Relaxed structures: TaNbAsP

One point defect at a time was put into TaNbAsP: As-on-Nb antisite (next to 2 As and 4 P); Nb vacancy (next to 4 As and 2 P). The perfect cell has 36 atoms. Its lattice was held, and the atoms relaxed.

A neutral As-on-Nb antisite (next to 2 As and 4 P) in TaNbAsP (Cm), 36-atom cell, spin-polarized, relaxed in PBEsol (VASP):
36
Lattice="-5.9687 -5.0446 0.0166 -5.9687 5.0446 0.0166 2.8366 0 -9.7554" pbc="T T T"
As -0.365 0 -9.602
P -2.228 -1.714 -9.411
P -8.23 0 -9.396
P -2.228 1.714 -9.411
Nb -6.38 -1.641 -8.951
Nb -6.38 1.641 -8.951
Nb -3.591 -3.333 -8.086
Nb -3.611 0 -8.098
Nb -3.591 3.333 -8.086
As -0.018 -1.64 -7.077
As -0.018 1.64 -7.077
As -5.942 0 -7.017
P -3.168 -1.659 -6.235
P -9.147 0 -6.222
P -3.168 1.659 -6.235
Ta -7.349 -1.687 -5.666
Ta -1.377 0 -5.651
Ta -7.349 1.687 -5.666
Nb -4.518 -3.355 -4.918
Nb -4.501 0 -4.89
Nb -4.518 3.355 -4.918
As -6.831 0 -3.76
As -6.835 -3.347 -3.746
As -6.835 3.347 -3.746
As -4.112 -1.692 -2.953
As -4.112 1.692 -2.953
As -10.099 0 -2.938
Ta -8.213 -1.655 -2.351
Ta -2.234 0 -2.354
Ta -8.213 1.655 -2.351
Ta -5.512 -3.365 -1.502
Ta -5.501 0 -1.515
Ta -5.512 3.365 -1.502
P -7.751 -3.226 -0.505
P -7.8 0 -0.488
P -7.751 3.226 -0.505

A neutral Nb vacancy (next to 4 As and 2 P) in TaNbAsP (Cm), 36-atom cell, relaxed in PBEsol (VASP):
35
Lattice="-5.9687 -5.0446 0.0166 -5.9687 5.0446 0.0166 2.8366 0 -9.7554" pbc="T T T"
P -2.231 -1.682 -9.467
P -2.2 1.667 -9.464
P -8.169 0.014 -9.447
Nb -6.358 -1.682 -8.989
Nb -0.39 -0.032 -8.981
Nb -6.359 1.713 -8.964
Nb -3.561 -3.371 -8.127
Nb -3.561 0.008 -8.127
Nb -3.558 3.363 -8.146
As 0.027 1.669 -7.061
As -5.942 0.012 -7.045
As -5.828 3.363 -6.972
P -3.159 -1.682 -6.259
P -9.192 0.008 -6.232
P -3.223 1.674 -6.248
Ta -7.398 -1.682 -5.752
Ta -1.406 0 -5.711
Ta -7.375 1.682 -5.694
Nb -4.5 -3.34 -4.912
Nb -4.5 -0.023 -4.912
As -6.872 -3.335 -3.788
As -6.872 -0.028 -3.788
As -6.758 3.363 -3.77
As -10.11 -0.03 -3.003
As -4.142 1.712 -3.02
As -4.105 -1.682 -2.943
Ta -2.257 -0.001 -2.35
Ta -8.269 -1.682 -2.251
Ta -8.226 1.683 -2.334
Ta -5.521 -3.371 -1.534
Ta -5.521 0.008 -1.534
Ta -5.519 3.363 -1.507
P -7.8 0.031 -0.484
P -1.831 1.651 -0.501
P -7.799 3.363 -0.496
